Computed properties of Rb4LiI5 (R-3m)

This crystal was built from Na4LiI5 (R-3m) by replacing Na by Rb.

Our DFT code relaxed the cell in r2SCAN, with our DFT code's soft PAW datasets, plane waves to 500 eV, Gaussian smearing of 0.02 eV. That geometry also served for the hybrid HSE06 (VASP) and the hybrid HISS+SOC (our DFT code). A copy was also relaxed with PBEsol (our DFT code).

Computing times, on virtual CPUs of a shared AMD EPYC server
Method | k-points | One run
r2SCAN (our DFT code) | 5×5×5 | 72 s on 1 CPU
PBEsol (our DFT code) | 5×5×5 | 54 s on 1 CPU
r2SCAN+SOC (our DFT code) | 5×5×5 | 44 s on 4 CPUs
HSE06 (VASP) | 3×3×3 | not given
HISS+SOC (our DFT code) | 3×3×3 | 75 s on 8 CPUs
One run is the wall time to compute the 10-atom cell from scratch, at fixed geometry with those k-points, plus any analysis of its bands, orbitals and charges, which differs between methods.

A machine-learned potential finds that this structure, once disturbed, distorts and gains at least 17 meV per atom. The formation energy's elemental references include the I2 molecule. HISS is a doubly range-separated hybrid on PBE, with exact exchange only at middle range.

data_Rb4LiI5
_symmetry_space_group_name_H-M 'R-3m'
_symmetry_Int_Tables_number 166
_cell_length_a 4.986
_cell_length_b 4.986
_cell_length_c 63.467
_cell_angle_alpha 90
_cell_angle_beta 90
_cell_angle_gamma 120
loop_
_atom_site_label
_atom_site_fract_x
_atom_site_fract_y
_atom_site_fract_z
Li1 0 0 0
Rb1 0 0 0.2022
Rb2 0 0 0.3935
I1 0 0 0.5
I2 0 0 0.0957
I3 0 0 0.3088

Rb has 6 I at 3.65 to 3.66 Å; Li has 6 I at 3.27 Å.

At 0 K, r2SCAN finds it unstable, with imaginary vibration at the zone centre (down to 94i cm⁻¹).

Band gap (eV): r2SCAN gives 4.27, HSE06 gives 4.62, PBEsol gives 3.59, HISS+SOC gives 4.68
Formation energy (eV/atom): r2SCAN gives −1.742, PBEsol gives −1.559
Volume per atom (Å³): r2SCAN gives 45.54, PBEsol gives 43.33
Bulk modulus (GPa): PBEsol gives 13
Harmonic-mean electron mass (m_e): r2SCAN gives 0.338, PBEsol gives 0.314
Mean electronic permittivity: r2SCAN gives 2.81, PBEsol gives 3.09

In r2SCAN the gap is nearly direct; the valence edge is mainly I p; the conduction edge is mainly Rb s and I s.